Relaxed structures: TiPt2S2Se4

Hydrostatic pressure was applied to TiPt2S2Se4. The atoms and the lattice relaxed at each pressure.

TiPt2S2Se4 (P3m1), relaxed in r2SCAN+D3(BJ) (our DFT code):
{"group": "P3m1", "cell": {"a": 3.619, "c": 16.418}, "sites": [["Pt", "1a", 0, 0, 0.3458], ["Pt", "1a", 0, 0, 0.6576], ["S", "1b", "1/3", "2/3", 0.4191], ["S", "1c", "2/3", "1/3", 0.9163], ["Se", "1b", "1/3", "2/3", 0.087], ["Se", "1b", "1/3", "2/3", 0.7407], ["Se", "1c", "2/3", "1/3", 0.264], ["Se", "1c", "2/3", "1/3", 0.5758], ["Ti", "1a", 0, 0, 0.9938]]}

TiPt2S2Se4 (P3m1), relaxed in rVV10 (Quantum ESPRESSO):
{"group": "P3m1", "cell": {"a": 3.692, "c": 16.246}, "sites": [["Pt", "1a", 0, 0, 0.3447], ["Pt", "1a", 0, 0, 0.6579], ["S", "1b", "1/3", "2/3", 0.4202], ["S", "1c", "2/3", "1/3", 0.9158], ["Se", "1b", "1/3", "2/3", 0.0899], ["Se", "1b", "1/3", "2/3", 0.7435], ["Se", "1c", "2/3", "1/3", 0.2605], ["Se", "1c", "2/3", "1/3", 0.5736], ["Ti", "1a", 0, 0, 0.994]]}

TiPt2S2Se4 (P3m1), relaxed in r2SCAN+D3(BJ)-ATM (our DFT code):
{"group": "P3m1", "cell": {"a": 3.62, "c": 16.71}, "sites": [["Pt", "1a", 0, 0, 0.3449], ["Pt", "1a", 0, 0, 0.6588], ["S", "1b", "1/3", "2/3", 0.4171], ["S", "1c", "2/3", "1/3", 0.9174], ["Se", "1b", "1/3", "2/3", 0.0853], ["Se", "1b", "1/3", "2/3", 0.7404], ["Se", "1c", "2/3", "1/3", 0.2645], ["Se", "1c", "2/3", "1/3", 0.5781], ["Ti", "1a", 0, 0, 0.9935]]}

TiPt2S2Se4 (P3m1), relaxed in HSE06+D3(BJ) (our DFT code):
{"group": "P3m1", "cell": {"a": 3.587, "c": 15.51}, "sites": [["Pt", "1a", 0, 0, 0.3479], ["Pt", "1a", 0, 0, 0.6547], ["S", "1b", "1/3", "2/3", 0.4243], ["S", "1c", "2/3", "1/3", 0.9127], ["Se", "1b", "1/3", "2/3", 0.0924], ["Se", "1b", "1/3", "2/3", 0.7417], ["Se", "1c", "2/3", "1/3", 0.2622], ["Se", "1c", "2/3", "1/3", 0.5694], ["Ti", "1a", 0, 0, 0.9947]]}

TiPt2S2Se4 (P3m1), at 0.5 GPa, relaxed in r2SCAN+D3(BJ) (our DFT code):
{"group": "P3m1", "cell": {"a": 3.617, "c": 16.187}, "sites": [["Pt", "1a", 0, 0, 0.346], ["Pt", "1a", 0, 0, 0.6571], ["S", "1b", "1/3", "2/3", 0.4203], ["S", "1c", "2/3", "1/3", 0.9154], ["Se", "1b", "1/3", "2/3", 0.0884], ["Se", "1b", "1/3", "2/3", 0.7413], ["Se", "1c", "2/3", "1/3", 0.2631], ["Se", "1c", "2/3", "1/3", 0.5743], ["Ti", "1a", 0, 0, 0.994]]}

TiPt2S2Se4 (P3m1), at 0.5 GPa, relaxed in rVV10 (Quantum ESPRESSO):
{"group": "P3m1", "cell": {"a": 3.687, "c": 16.084}, "sites": [["Pt", "1a", 0, 0, 0.3447], ["Pt", "1a", 0, 0, 0.658], ["S", "1b", "1/3", "2/3", 0.4209], ["S", "1c", "2/3", "1/3", 0.9149], ["Se", "1b", "1/3", "2/3", 0.0907], ["Se", "1b", "1/3", "2/3", 0.7444], ["Se", "1c", "2/3", "1/3", 0.2596], ["Se", "1c", "2/3", "1/3", 0.5729], ["Ti", "1a", 0, 0, 0.994]]}

TiPt2S2Se4 (P3m1), at 0.5 GPa, relaxed in r2SCAN+D3(BJ)-ATM (our DFT code):
{"group": "P3m1", "cell": {"a": 3.619, "c": 16.414}, "sites": [["Pt", "1a", 0, 0, 0.3455], ["Pt", "1a", 0, 0, 0.6578], ["S", "1b", "1/3", "2/3", 0.4189], ["S", "1c", "2/3", "1/3", 0.9163], ["Se", "1b", "1/3", "2/3", 0.0871], ["Se", "1b", "1/3", "2/3", 0.7409], ["Se", "1c", "2/3", "1/3", 0.2637], ["Se", "1c", "2/3", "1/3", 0.5759], ["Ti", "1a", 0, 0, 0.9938]]}

TiPt2S2Se4 (P3m1), at 0.5 GPa, relaxed in HSE06+D3(BJ) (our DFT code):
{"group": "P3m1", "cell": {"a": 3.583, "c": 15.387}, "sites": [["Pt", "1a", 0, 0, 0.3479], ["Pt", "1a", 0, 0, 0.6547], ["S", "1b", "1/3", "2/3", 0.4249], ["S", "1c", "2/3", "1/3", 0.912], ["Se", "1b", "1/3", "2/3", 0.0931], ["Se", "1b", "1/3", "2/3", 0.7424], ["Se", "1c", "2/3", "1/3", 0.2616], ["Se", "1c", "2/3", "1/3", 0.5688], ["Ti", "1a", 0, 0, 0.9947]]}

TiPt2S2Se4 (P3m1), at 1 GPa, relaxed in r2SCAN+D3(BJ) (our DFT code):
{"group": "P3m1", "cell": {"a": 3.614, "c": 15.999}, "sites": [["Pt", "1a", 0, 0, 0.3461], ["Pt", "1a", 0, 0, 0.6569], ["S", "1b", "1/3", "2/3", 0.4212], ["S", "1c", "2/3", "1/3", 0.9145], ["Se", "1b", "1/3", "2/3", 0.0895], ["Se", "1b", "1/3", "2/3", 0.742], ["Se", "1c", "2/3", "1/3", 0.2623], ["Se", "1c", "2/3", "1/3", 0.5732], ["Ti", "1a", 0, 0, 0.9942]]}

TiPt2S2Se4 (P3m1), at 1 GPa, relaxed in rVV10 (Quantum ESPRESSO):
{"group": "P3m1", "cell": {"a": 3.683, "c": 15.958}, "sites": [["Pt", "1a", 0, 0, 0.3446], ["Pt", "1a", 0, 0, 0.6581], ["S", "1b", "1/3", "2/3", 0.4214], ["S", "1c", "2/3", "1/3", 0.9142], ["Se", "1b", "1/3", "2/3", 0.0913], ["Se", "1b", "1/3", "2/3", 0.7452], ["Se", "1c", "2/3", "1/3", 0.2589], ["Se", "1c", "2/3", "1/3", 0.5723], ["Ti", "1a", 0, 0, 0.994]]}

TiPt2S2Se4 (P3m1), at 1 GPa, relaxed in r2SCAN+D3(BJ)-ATM (our DFT code):
{"group": "P3m1", "cell": {"a": 3.616, "c": 16.185}, "sites": [["Pt", "1a", 0, 0, 0.3458], ["Pt", "1a", 0, 0, 0.6573], ["S", "1b", "1/3", "2/3", 0.4201], ["S", "1c", "2/3", "1/3", 0.9154], ["Se", "1b", "1/3", "2/3", 0.0885], ["Se", "1b", "1/3", "2/3", 0.7415], ["Se", "1c", "2/3", "1/3", 0.2629], ["Se", "1c", "2/3", "1/3", 0.5744], ["Ti", "1a", 0, 0, 0.9941]]}

TiPt2S2Se4 (P3m1), at 1 GPa, relaxed in HSE06+D3(BJ) (our DFT code):
{"group": "P3m1", "cell": {"a": 3.58, "c": 15.275}, "sites": [["Pt", "1a", 0, 0, 0.3477], ["Pt", "1a", 0, 0, 0.6549], ["S", "1b", "1/3", "2/3", 0.4252], ["S", "1c", "2/3", "1/3", 0.9114], ["Se", "1b", "1/3", "2/3", 0.0938], ["Se", "1b", "1/3", "2/3", 0.7431], ["Se", "1c", "2/3", "1/3", 0.2608], ["Se", "1c", "2/3", "1/3", 0.5683], ["Ti", "1a", 0, 0, 0.9948]]}

TiPt2S2Se4 (P3m1), at 1.5 GPa, relaxed in r2SCAN+D3(BJ) (our DFT code):
{"group": "P3m1", "cell": {"a": 3.61, "c": 15.843}, "sites": [["Pt", "1a", 0, 0, 0.3461], ["Pt", "1a", 0, 0, 0.6568], ["S", "1b", "1/3", "2/3", 0.4218], ["S", "1c", "2/3", "1/3", 0.9138], ["Se", "1b", "1/3", "2/3", 0.0905], ["Se", "1b", "1/3", "2/3", 0.7427], ["Se", "1c", "2/3", "1/3", 0.2615], ["Se", "1c", "2/3", "1/3", 0.5724], ["Ti", "1a", 0, 0, 0.9943]]}

TiPt2S2Se4 (P3m1), at 1.5 GPa, relaxed in rVV10 (Quantum ESPRESSO):
{"group": "P3m1", "cell": {"a": 3.678, "c": 15.844}, "sites": [["Pt", "1a", 0, 0, 0.3446], ["Pt", "1a", 0, 0, 0.6582], ["S", "1b", "1/3", "2/3", 0.4219], ["S", "1c", "2/3", "1/3", 0.9136], ["Se", "1b", "1/3", "2/3", 0.0919], ["Se", "1b", "1/3", "2/3", 0.7459], ["Se", "1c", "2/3", "1/3", 0.2582], ["Se", "1c", "2/3", "1/3", 0.5718], ["Ti", "1a", 0, 0, 0.994]]}

TiPt2S2Se4 (P3m1), at 1.5 GPa, relaxed in r2SCAN+D3(BJ)-ATM (our DFT code):
{"group": "P3m1", "cell": {"a": 3.613, "c": 16.003}, "sites": [["Pt", "1a", 0, 0, 0.3459], ["Pt", "1a", 0, 0, 0.6571], ["S", "1b", "1/3", "2/3", 0.421], ["S", "1c", "2/3", "1/3", 0.9146], ["Se", "1b", "1/3", "2/3", 0.0896], ["Se", "1b", "1/3", "2/3", 0.7422], ["Se", "1c", "2/3", "1/3", 0.2621], ["Se", "1c", "2/3", "1/3", 0.5734], ["Ti", "1a", 0, 0, 0.9942]]}

TiPt2S2Se4 (P3m1), at 1.5 GPa, relaxed in HSE06+D3(BJ) (our DFT code):
{"group": "P3m1", "cell": {"a": 3.576, "c": 15.178}, "sites": [["Pt", "1a", 0, 0, 0.3476], ["Pt", "1a", 0, 0, 0.655], ["S", "1b", "1/3", "2/3", 0.4256], ["S", "1c", "2/3", "1/3", 0.9109], ["Se", "1b", "1/3", "2/3", 0.0944], ["Se", "1b", "1/3", "2/3", 0.7438], ["Se", "1c", "2/3", "1/3", 0.2601], ["Se", "1c", "2/3", "1/3", 0.5679], ["Ti", "1a", 0, 0, 0.9948]]}
